Relaxed structures: NbSiC2

In NbSiC2, one Nb atom in 8 (site 2 of 2) was replaced by Sc, Mo or Ta. All runs used one cell of 32 atoms, in which the atoms and the lattice relaxed.

NbSiC2 (P3m1), relaxed in r2SCAN:
{"group": "P3m1", "cell": {"a": 3.211, "c": 10.974}, "sites": [["C", "1a", 0, 0, 0.2482], ["C", "1b", "1/3", "2/3", 0.0226], ["C", "1b", "1/3", "2/3", 0.4742], ["C", "1c", "2/3", "1/3", 0.7488], ["Nb", "1b", "1/3", "2/3", 0.8233], ["Nb", "1c", "2/3", "1/3", 0.5589], ["Si", "1a", 0, 0, 0.0718], ["Si", "1b", "1/3", "2/3", 0.3002]]}

NbSiC2 (P3m1), relaxed in r2SCAN+D3(BJ)-ATM:
{"group": "P3m1", "cell": {"a": 3.203, "c": 10.946}, "sites": [["C", "1a", 0, 0, 0.2482], ["C", "1b", "1/3", "2/3", 0.7487], ["C", "1c", "2/3", "1/3", 0.0228], ["C", "1c", "2/3", "1/3", 0.4741], ["Nb", "1b", "1/3", "2/3", 0.5588], ["Nb", "1c", "2/3", "1/3", 0.8235], ["Si", "1a", 0, 0, 0.0717], ["Si", "1c", "2/3", "1/3", 0.3001]]}

Sc substituting for Nb (site 2 of 2) in NbSiC2 (P3m1), 1 in 8, relaxed in r2SCAN:
{"group": "P3m1", "cell": {"a": 6.44, "c": 10.978}, "sites": [["C", "1a", 0, 0, 0.5266], ["C", "1a", 0, 0, 0.9706], ["C", "1b", "1/3", "2/3", 0.7509], ["C", "1c", "2/3", "1/3", 0.2479], ["C", "3d", 0.0004, 0.5002, 0.9781], ["C", "3d", 0.1711, 0.3423, 0.2565], ["C", "3d", 0.3351, 0.1676, 0.7505], ["C", "3d", 0.5008, 0.0016, 0.5245], ["Nb", "1c", "2/3", "1/3", 0.4366], ["Nb", "3d", 0.0058, 0.5029, 0.1782], ["Nb", "3d", 0.1658, 0.3317, 0.4432], ["Sc", "1a", 0, 0, 0.1738], ["Si", "1a", 0, 0, 0.7017], ["Si", "1b", "1/3", "2/3", 0.9285], ["Si", "3d", 0.3317, 0.1658, 0.9273], ["Si", "3d", 0.5002, 0.0004, 0.6988]]}

Sc substituting for Nb (site 2 of 2) in NbSiC2 (P3m1), 1 in 8, relaxed in PBE:
{"group": "P3m1", "cell": {"a": 6.457, "c": 11.022}, "sites": [["C", "1a", 0, 0, 0.5269], ["C", "1a", 0, 0, 0.9706], ["C", "1b", "1/3", "2/3", 0.751], ["C", "1c", "2/3", "1/3", 0.2479], ["C", "3d", 0.0005, 0.5002, 0.9786], ["C", "3d", 0.1713, 0.3425, 0.2559], ["C", "3d", 0.3353, 0.1676, 0.7507], ["C", "3d", 0.5007, 0.0013, 0.5244], ["Nb", "1c", "2/3", "1/3", 0.4363], ["Nb", "3d", 0.0054, 0.5027, 0.1781], ["Nb", "3d", 0.1656, 0.3313, 0.4426], ["Sc", "1a", 0, 0, 0.1735], ["Si", "1a", 0, 0, 0.7022], ["Si", "1b", "1/3", "2/3", 0.9287], ["Si", "3d", 0.3319, 0.1659, 0.9277], ["Si", "3d", 0.5002, 0.0003, 0.6989]]}

Sc substituting for Nb (site 2 of 2) in NbSiC2 (P3m1), 1 in 8, relaxed in r2SCAN+D3(BJ)-ATM:
{"group": "P3m1", "cell": {"a": 6.423, "c": 10.953}, "sites": [["C", "1a", 0, 0, 0.5269], ["C", "1a", 0, 0, 0.9705], ["C", "1b", "1/3", "2/3", 0.7509], ["C", "1c", "2/3", "1/3", 0.2477], ["C", "3d", 0.0004, 0.5002, 0.9779], ["C", "3d", 0.171, 0.3421, 0.2566], ["C", "3d", 0.3351, 0.1676, 0.7506], ["C", "3d", 0.5008, 0.0017, 0.5247], ["Nb", "1c", "2/3", "1/3", 0.4364], ["Nb", "3d", 0.0059, 0.503, 0.1778], ["Nb", "3d", 0.1658, 0.3317, 0.4433], ["Sc", "1a", 0, 0, 0.1737], ["Si", "1a", 0, 0, 0.7019], ["Si", "1b", "1/3", "2/3", 0.9285], ["Si", "3d", 0.3317, 0.1659, 0.9273], ["Si", "3d", 0.5002, 0.0004, 0.699]]}

Mo substituting for Nb (site 2 of 2) in NbSiC2 (P3m1), 1 in 8, relaxed in r2SCAN:
{"group": "P3m1", "cell": {"a": 6.389, "c": 10.991}, "sites": [["C", "1a", 0, 0, 0.5277], ["C", "1a", 0, 0, 0.9803], ["C", "1b", "1/3", "2/3", 0.7522], ["C", "1c", "2/3", "1/3", 0.2514], ["C", "3d", 0.0007, 0.5003, 0.5264], ["C", "3d", 0.1617, 0.3233, 0.2508], ["C", "3d", 0.3329, 0.1664, 0.7523], ["C", "3d", 0.5002, 0.0004, 0.9774], ["Mo", "1a", 0, 0, 0.1744], ["Nb", "1c", "2/3", "1/3", 0.4395], ["Nb", "3d", 0.0016, 0.5008, 0.176], ["Nb", "3d", 0.1662, 0.3324, 0.4404], ["Si", "1a", 0, 0, 0.7], ["Si", "1b", "1/3", "2/3", 0.9281], ["Si", "3d", 0.0001, 0.5, 0.6999], ["Si", "3d", 0.3341, 0.1671, 0.9282]]}

Mo substituting for Nb (site 2 of 2) in NbSiC2 (P3m1), 1 in 8, relaxed in PBE:
{"group": "P3m1", "cell": {"a": 6.406, "c": 11.037}, "sites": [["C", "1a", 0, 0, 0.5275], ["C", "1a", 0, 0, 0.9805], ["C", "1b", "1/3", "2/3", 0.7523], ["C", "1c", "2/3", "1/3", 0.2506], ["C", "3d", 0.0005, 0.5002, 0.5263], ["C", "3d", 0.1614, 0.3227, 0.2506], ["C", "3d", 0.3329, 0.1664, 0.7525], ["C", "3d", 0.5002, 0.0004, 0.9781], ["Mo", "1a", 0, 0, 0.1737], ["Nb", "1c", "2/3", "1/3", 0.4388], ["Nb", "3d", 0.0018, 0.5009, 0.1761], ["Nb", "3d", 0.1663, 0.3326, 0.44], ["Si", "1a", 0, 0, 0.7001], ["Si", "1b", "1/3", "2/3", 0.9284], ["Si", "3d", 0.3342, 0.1671, 0.9285], ["Si", "3d", 0.5, 0, 0.7]]}

Mo substituting for Nb (site 2 of 2) in NbSiC2 (P3m1), 1 in 8, relaxed in r2SCAN+D3(BJ)-ATM:
{"group": "P3m1", "cell": {"a": 6.372, "c": 10.966}, "sites": [["C", "1a", 0, 0, 0.5276], ["C", "1a", 0, 0, 0.98], ["C", "1b", "1/3", "2/3", 0.7522], ["C", "1c", "2/3", "1/3", 0.2515], ["C", "3d", 0.0004, 0.5002, 0.5267], ["C", "3d", 0.1616, 0.3232, 0.2508], ["C", "3d", 0.3328, 0.1664, 0.7523], ["C", "3d", 0.5002, 0.0004, 0.9773], ["Mo", "1a", 0, 0, 0.174], ["Nb", "1c", "2/3", "1/3", 0.4395], ["Nb", "3d", 0.0015, 0.5008, 0.1758], ["Nb", "3d", 0.1665, 0.333, 0.4405], ["Si", "1a", 0, 0, 0.7], ["Si", "1b", "1/3", "2/3", 0.9281], ["Si", "3d", 0, 0.5, 0.7001], ["Si", "3d", 0.3341, 0.167, 0.9282]]}

Ta substituting for Nb (site 2 of 2) in NbSiC2 (P3m1), 1 in 8, relaxed in r2SCAN:
{"group": "P3m1", "cell": {"a": 6.422, "c": 10.969}, "sites": [["C", "1a", 0, 0, 0.5257], ["C", "1a", 0, 0, 0.9787], ["C", "1b", "1/3", "2/3", 0.7518], ["C", "1c", "2/3", "1/3", 0.2508], ["C", "3d", 0.1665, 0.3329, 0.2508], ["C", "3d", 0.3331, 0.1666, 0.7519], ["C", "3d", 0.5, 0, 0.9772], ["C", "3d", 0.5001, 0.0003, 0.5258], ["Nb", "1c", "2/3", "1/3", 0.441], ["Nb", "3d", 0.1667, 0.3334, 0.4412], ["Nb", "3d", 0.5001, 0.0002, 0.1765], ["Si", "1a", 0, 0, 0.6997], ["Si", "1b", "1/3", "2/3", 0.9283], ["Si", "3d", 0.0001, 0.5, 0.6998], ["Si", "3d", 0.3334, 0.1667, 0.9284], ["Ta", "1a", 0, 0, 0.177]]}

Ta substituting for Nb (site 2 of 2) in NbSiC2 (P3m1), 1 in 8, relaxed in PBE:
{"group": "P3m1", "cell": {"a": 6.44, "c": 11.014}, "sites": [["C", "1a", 0, 0, 0.5256], ["C", "1a", 0, 0, 0.979], ["C", "1b", "1/3", "2/3", 0.7519], ["C", "1c", "2/3", "1/3", 0.2504], ["C", "3d", 0.1667, 0.3334, 0.2505], ["C", "3d", 0.3331, 0.1666, 0.752], ["C", "3d", 0.5, 0, 0.9778], ["C", "3d", 0.5001, 0.0003, 0.5257], ["Nb", "1c", "2/3", "1/3", 0.4405], ["Nb", "3d", 0.1667, 0.3334, 0.4407], ["Nb", "3d", 0.5001, 0.0003, 0.1766], ["Si", "1a", 0, 0, 0.6998], ["Si", "1b", "1/3", "2/3", 0.9286], ["Si", "3d", 0.0001, 0.5, 0.6999], ["Si", "3d", 0.3334, 0.1667, 0.9286], ["Ta", "1a", 0, 0, 0.1769]]}

Ta substituting for Nb (site 2 of 2) in NbSiC2 (P3m1), 1 in 8, relaxed in r2SCAN+D3(BJ)-ATM:
{"group": "P3m1", "cell": {"a": 6.406, "c": 10.943}, "sites": [["C", "1a", 0, 0, 0.5259], ["C", "1a", 0, 0, 0.9785], ["C", "1b", "1/3", "2/3", 0.7518], ["C", "1c", "2/3", "1/3", 0.2509], ["C", "3d", 0.1665, 0.333, 0.2509], ["C", "3d", 0.3331, 0.1666, 0.7519], ["C", "3d", 0.5, 0, 0.977], ["C", "3d", 0.5001, 0.0002, 0.5259], ["Nb", "1c", "2/3", "1/3", 0.4411], ["Nb", "3d", 0.1667, 0.3333, 0.4412], ["Nb", "3d", 0.5001, 0.0002, 0.1763], ["Si", "1a", 0, 0, 0.6998], ["Si", "1b", "1/3", "2/3", 0.9283], ["Si", "3d", 0.0001, 0.5, 0.7], ["Si", "3d", 0.3334, 0.1667, 0.9284], ["Ta", "1a", 0, 0, 0.1768]]}
